Magnetic moments of Y5Fe4Si6 (Immm)

The starting structure is that of Sc5Pd4Si6 (Immm), with Pd replaced by Fe, and Sc replaced by Y.

VASP relaxed the atoms and the lattice in PBE, with PBE PAW potentials (Si, Fe_pv, Y_sv), a 520 eV cutoff, Gaussian smearing of 0.1 eV and 7×7×7 k-points along the computed cell's own vectors. The spins are collinear and spin–orbit coupling is left out, so no moment has an orbital part. An atom's moment is the part within a sphere round it, so the atoms' moments needn't add up to the cell's. In a test, such moments on V to Ni lay typically 0.2 to 0.4 μB from measured ordered moments. In a test, a search of spin orders like the one below ended with antiparallel spins for three in four known antiferromagnets, and with parallel ones for seven in eight ferromagnets.

Computing times, on virtual CPUs of a shared Intel Xeon server
Method | k-points | Work | Runs | Total CPU time
PBE (VASP) | 7×7×7 | 1 cell of 15 atoms, relaxed | 9 | 12 h
A total includes any relaxation, mostly from another method's geometry, and further runs for band edges, spin states, other properties or references, whose cells and meshes can differ.

The PBE formation energy is against the pure elements, each relaxed by the same method, and has no fitted corrections. In a test on known compounds, such values lay typically 0.05 eV per atom from measured enthalpies, and over 0.18 in one case of ten. It doesn't show whether the crystal is stable against other compounds.

The crystal is orthorhombic (Immm). Its 15-atom cell in extended XYZ format, in Å:
15
Lattice="4.0008 0 0 -2.0004 4.8613 6.9361 2.0004 -4.8613 6.9361" pbc="T T T"
Si 2 -1.294 11.722
Si 2 1.294 11.722
Si 2 1.294 2.15
Si 2 -1.294 2.15
Si 2 0 5.708
Si 2 0 8.164
Fe 2 -2.231 9.44
Fe 2 2.231 9.44
Fe 2 2.231 4.432
Fe 2 -2.231 4.432
Y 0 0 0
Y 0 0 3.783
Y 0 0 10.089
Y 0 1.744 6.936
Y 4.001 -1.744 6.936

Spin moments in μB, in the same order of atoms:
PBE: −0.04 −0.04 −0.04 −0.04 −0.01 −0.01 1.97 1.97 1.97 1.97 −0.02 −0.02 −0.02 −0.12 −0.12

Property | Method and value
Net spin moment of the 15-atom cell | PBE gives 7.22 μB
Formation energy | PBE gives −0.614 eV/atom
Volume | PBE gives 17.99 Å³ per atom

In PBE the state given has parallel spins, and no gap or one of under 0.1 eV. Its spins started with sizes of 3 μB on Fe. The crystal was first relaxed from a start with parallel spins, and two other patterns of signs were then tried at that geometry. The first state is the one given. The nearest other had antiparallel spins that cancel, and lay 25 meV per atom of Fe above it. An order that wasn't tried may lie lower. The relaxation kept the symmetry of the atoms and their starting spins. Any distortions of under 0.02 Å were then averaged out.